Relaxed structures: VNi3Te8

Sheets with different numbers of layers were taken from layered VNi3Te8, stacked as in the bulk. Each sheet stands free in vacuum, and its atoms and in-plane lattice relaxed.

A sheet of VNi3Te8 (C2/m), 1 layer, spin-polarized, unstable to distortion according to a learned potential, relaxed in rVV10:
12
Lattice="3.7694 0 0 0 12.9673 0 0 0 15.9838" pbc="T T F"
Te 0 7.606 6.344
Te 1.885 4.243 6.428
Te 0 1.07 6.582
Te 1.885 10.787 6.591
Ni 1.885 0 7.992
Ni 0 3.284 7.98
V 1.885 6.484 7.992
Ni 0 9.683 8.004
Te 1.885 2.18 9.393
Te 0 11.897 9.402
Te 0 5.361 9.64
Te 1.885 8.724 9.555

A sheet of VNi3Te8 (C2/m), 2 layers, spin-polarized, relaxed in rVV10:
24
Lattice="3.8298 0 0 0 13.4378 0 0 0 21.6647" pbc="T T F"
Te 0 8.047 6.314
Te 1.915 4.369 6.424
Te 0 1.127 6.663
Te 1.915 11.261 6.719
V 1.915 6.733 7.761
Ni 0 3.392 7.969
Ni 1.915 0.052 8.071
Ni 0 10.117 8.052
Te 1.915 2.329 9.368
Te 0 5.59 9.397
Te 1.915 8.967 9.411
Te 0 12.389 9.399
Te 0 1.054 12.296
Te 1.915 4.432 12.265
Te 0 7.853 12.254
Te 1.915 11.231 12.267
Ni 0 3.331 13.594
Ni 1.915 6.704 13.612
Ni 1.915 13.429 13.695
V 0 10.088 13.903
Te 0 5.56 14.946
Te 1.915 2.256 15.001
Te 0 12.452 15.241
Te 1.915 8.774 15.351
